Trigonal TaNb5N6 from first principles

The starting structure is that of NbN (P6_3mc), with 1/6 of the Nb replaced by Ta in one ordered arrangement.

r2SCAN: meta-GGA DFT (VASP), gave the structure
PET-OMat-S: machine-learned potential, relaxed for itself

Computing times, on virtual CPUs of a shared Intel Xeon server
Method | k-points | One run
r2SCAN (VASP) | 7×7×7 | 4.2 min on 8 CPUs
LAK (VASP) | 7×7×7 | 5.9 min on 6 CPUs
PET-OMat-S | n/a | under 1 s on 1 CPU
One run is the wall time to compute the 12-atom cell from scratch, at fixed geometry with those k-points, plus any analysis of its bands, orbitals and charges, which differs between methods.

A machine-learned potential finds that this structure, once disturbed, distorts and gains at least 45 meV per atom. The density of states is a broadened average over interpolated bands, and can be 20% or more from the value at the Fermi level itself.

The crystal is trigonal (R3). Its primitive cell in POSCAR format:
TaNb5N6
1.0
2.7458 1.5853 6.0214
-2.7458 1.5853 6.0214
0 -3.1706 6.0214
N Nb Ta
6 5 1
Direct
0.4529 0.4529 0.4529
0.9514 0.2891 0.6175
0.119 0.119 0.119
0.6175 0.9514 0.2891
0.7829 0.7829 0.7829
0.2891 0.6175 0.9514
0.3442 0.3442 0.3442
0.8433 0.1745 0.5113
0.01 0.01 0.01
0.5113 0.8433 0.1745
0.1745 0.5113 0.8433
0.6739 0.6739 0.6739

At 0 K, PET-OMat-S finds it unstable, with imaginary vibration at the zone centre (down to 57i cm⁻¹).

Property | Method and value
Formation energy (eV/atom) | r2SCAN gives −0.949, PET-OMat-S gives −0.734
Volume per atom (Å³) | r2SCAN gives 13.11, PET-OMat-S gives 13.43
Density of states within 0.4 eV of E_F (states/eV per atom) | r2SCAN gives 0.30

It has no band gap in r2SCAN, and the states at the Fermi level are mainly Nb d.